Relaxed structures: GeC

The amount of P in GeC was varied, by putting it in place of one C atom in cells of 32, 16 and 8 atoms. In each cell the atoms and the lattice relaxed.

P substituting for C in GeC (F-43m), 6.25% P, spin-polarized, relaxed in r2SCAN (VASP):
{"group": "I-43m", "cell": {"a": 9.248}, "sites": [["C", "6b", 0, 0, 0.5], ["C", "24g", 0.0003, 0.2535, 0.2535], ["Ge", "8c", 0.1415, 0.1415, 0.8585], ["Ge", "24g", 0.1235, 0.1235, 0.3748], ["P", "2a", 0, 0, 0]]}

P substituting for C in GeC (F-43m), 6.25% P, spin-polarized, relaxed in PBEsol (GPAW):
{"group": "I-43m", "cell": {"a": 9.262}, "sites": [["C", "6b", 0, 0, 0.5], ["C", "24g", 0.0006, 0.2536, 0.2536], ["Ge", "8c", 0.1419, 0.1419, 0.8581], ["Ge", "24g", 0.1235, 0.1235, 0.3747], ["P", "2a", 0, 0, 0]]}

P substituting for C in GeC (F-43m), 12.5% P, relaxed in r2SCAN (VASP):
{"group": "F-43m", "cell": {"a": 9.369}, "sites": [["C", "4c", 0.25, 0.25, 0.25], ["C", "24f", 0, 0, 0.2474], ["Ge", "16e", 0.1112, 0.1112, 0.6112], ["Ge", "16e", 0.1245, 0.1245, 0.1245], ["P", "4d", 0.25, 0.25, 0.75]]}

P substituting for C in GeC (F-43m), 12.5% P, relaxed in PBEsol (GPAW):
{"group": "F-43m", "cell": {"a": 9.38}, "sites": [["C", "4c", 0.25, 0.25, 0.25], ["C", "24f", 0, 0, 0.2472], ["Ge", "16e", 0.1112, 0.1112, 0.6112], ["Ge", "16e", 0.1246, 0.1246, 0.1246], ["P", "4d", 0.25, 0.25, 0.75]]}

P substituting for C in GeC (F-43m), 25% P, spin-polarized, relaxed in r2SCAN (VASP):
{"group": "P-43m", "cell": {"a": 4.806}, "sites": [["C", "3c", 0, 0.5, 0.5], ["Ge", "4e", 0.2783, 0.2783, 0.7217], ["P", "1a", 0, 0, 0]]}

P substituting for C in GeC (F-43m), 25% P, spin-polarized, relaxed in PBEsol (GPAW):
{"group": "P-43m", "cell": {"a": 4.813}, "sites": [["C", "3c", 0, 0.5, 0.5], ["Ge", "4e", 0.2766, 0.2766, 0.7234], ["P", "1a", 0, 0, 0]]}
